Computed properties of ScInW2O8 (P-3m1)

The starting structure is a calculated one from the Open Quantum Materials Database.

How was it computed?
We optimised the atoms and lattice with plane-wave r2SCAN in our DFT code, keeping the symmetry. We then ran the hybrid HSE06 (our DFT code) on the result. For comparison we relaxed it with PBEsol (our DFT code).

Computing times, on virtual CPUs of a shared AMD EPYC server
Method | k-points | One run
r2SCAN (our DFT code) | 5×5×3 | 23 s on 1 CPU
PBEsol (our DFT code) | 5×5×3 | 16 s on 1 CPU
TASK (VASP) | 5×5×3 | not given
r2SCAN (our DFT code, second run) | 5×5×3 | 15 s on 1 CPU
HSE06 (our DFT code) | 3×3×2 | 36 s on 1 CPU
CAM-B3LYP (our DFT code) | 3×3×2 | 45 s on 1 CPU
One run is the wall time to compute the 12-atom cell from scratch, at fixed geometry with those k-points, plus any analysis of its bands, orbitals and charges, which differs between methods.

Spin-orbit coupling is left out of the properties listed below, though the crystal holds W.

Where are the atoms?
data_ScInW2O8
_symmetry_space_group_name_H-M 'P-3m1'
_symmetry_Int_Tables_number 164
_cell_length_a 5.836
_cell_length_b 5.836
_cell_length_c 7.318
_cell_angle_alpha 90
_cell_angle_beta 90
_cell_angle_gamma 120
loop_
_atom_site_label
_atom_site_fract_x
_atom_site_fract_y
_atom_site_fract_z
O1 0.3333 0.6667 0.4861
O2 0.1654 0.3307 0.171
Sc1 0 0 0
In1 0 0 0.5
W1 0.3333 0.6667 0.2486

What is known of its stability?
At 0 K, r2SCAN finds no imaginary vibration at the zone centre, though PBEsol finds a vibration that is very soft or unstable.

What does the calculation predict?
Property | r2SCAN | HSE06 | PBEsol
Band gap (eV) | 3.57 | 4.37 | 3.23
Formation energy (eV/atom) | −2.460 | n/a | −2.306
Volume per atom (Å³) | 17.99 | n/a | 17.79
Bulk modulus (GPa) | n/a | n/a | 37
Harmonic-mean electron mass (m_e) | 1.218 | n/a | 1.177

In r2SCAN the gap is indirect; the valence edge is mainly In s and O p; the conduction edge is mainly W d and Sc d. CAM-B3LYP typically makes a semiconductor's gap 2.5 eV too wide. The hybrid CAM-B3LYP in our DFT code disagrees on the band gap, giving 7.45 eV. The machine-learned potential MACE-MPA-0 disagrees on the volume per atom, giving 20.30 Å³.